Relaxed structures: LiRuF6

In LiRuF6, every F atom was replaced by Cl or Br. Each began in the structure of LiRuF6, and the atoms and the lattice relaxed within its symmetry.

LiRuF6 (R-3), spin-polarized, relaxed in r2SCAN:
{"group": "R-3", "cell": {"a": 5.031, "c": 13.497}, "sites": [["F", "18f", 0.0142, 0.6306, 0.2467], ["Li", "3a", 0, 0, 0], ["Ru", "3b", 0, 0, 0.5]]}

LiRuCl6 (R-3), spin-polarized, not the ground state, relaxed in PBEsol:
{"group": "R-3", "cell": {"a": 6.016, "c": 16.303}, "sites": [["Cl", "18f", 0.0103, 0.6924, 0.4196], ["Li", "3a", 0, 0, 0], ["Ru", "3b", 0, 0, 0.5]]}

LiRuCl6 (R-3), spin-polarized, not the ground state, relaxed in HSE06:
{"group": "R-3", "cell": {"a": 6.246, "c": 16.802}, "sites": [["Cl", "18f", 0.0029, 0.701, 0.5784], ["Li", "3a", 0, 0, 0], ["Ru", "3b", 0, 0, 0.5]]}

LiRuBr6 (R-3), spin-polarized, not the ground state, relaxed in PBEsol (doubtful):
{"group": "R-3", "cell": {"a": 6.326, "c": 16.578}, "sites": [["Br", "18f", 0.0023, 0.645, 0.0842], ["Li", "3a", 0, 0, 0], ["Ru", "3b", 0, 0, 0.5]]}

LiRuBr6 (R-3), spin-polarized, not the ground state, relaxed in HSE06:
{"group": "R-3", "cell": {"a": 6.586, "c": 17.737}, "sites": [["Br", "18f", 0.0053, 0.6969, 0.4208], ["Li", "3a", 0, 0, 0], ["Ru", "3b", 0, 0, 0.5]]}
